AuInSe2 (P3m1)

This crystal was derived from AuGaTe2 (P3m1; itself made from CdSe by substitution) by replacing Te by Se, then replacing Ga by In.

PBE: plane-wave DFT (Quantum ESPRESSO), gave the structure
MACE-MPA-0: machine-learned potential, relaxed for itself

Computing times, on virtual CPUs of a shared server
Method | k-points | One run
PBE (Quantum ESPRESSO) | 9×9×5 | 1.9 min on 6 CPUs
r2SCAN (VASP) | 9×9×5 | not given
MACE-MPA-0 | n/a | under 1 s on 1 CPU
One run is the wall time to compute the 4-atom cell from scratch, at fixed geometry with those k-points, plus any analysis of its bands, orbitals and charges, which differs between methods.

A machine-learned potential finds that this structure, once disturbed, distorts and gains at least 68 meV per atom. The density of states is a broadened average over interpolated bands, and can be 20% or more from the value at the Fermi level itself. The Fermi velocity is from interpolated bands, which at times puts it 10 to 20% too low.

Property | PBE | MACE-MPA-0
Formation energy (eV/atom) | −0.268 | −0.283
Volume per atom (Å³) | 29.62 | 30.05
Bulk modulus (GPa) | n/a | 29
Density of states at E_F (states/eV per atom) | 0.19 | n/a
Mean Fermi velocity (10⁵ m/s) | 3.2 | n/a

It has no band gap in PBE.

At 0 K, MACE-MPA-0 finds a vibration that is very soft or unstable.

{"space_group": "P3m1 (No. 156)", "abc_angstrom": [4.363, 4.363, 7.186], "angles": [90, 90, 120], "sites": [["In", "1a", 0, 0, 0.0324], ["Se", "1b", 0.3333, 0.6667, 0.8831], ["Se", "1a", 0, 0, 0.4005], ["Au", "1b", 0.3333, 0.6667, 0.4357]]}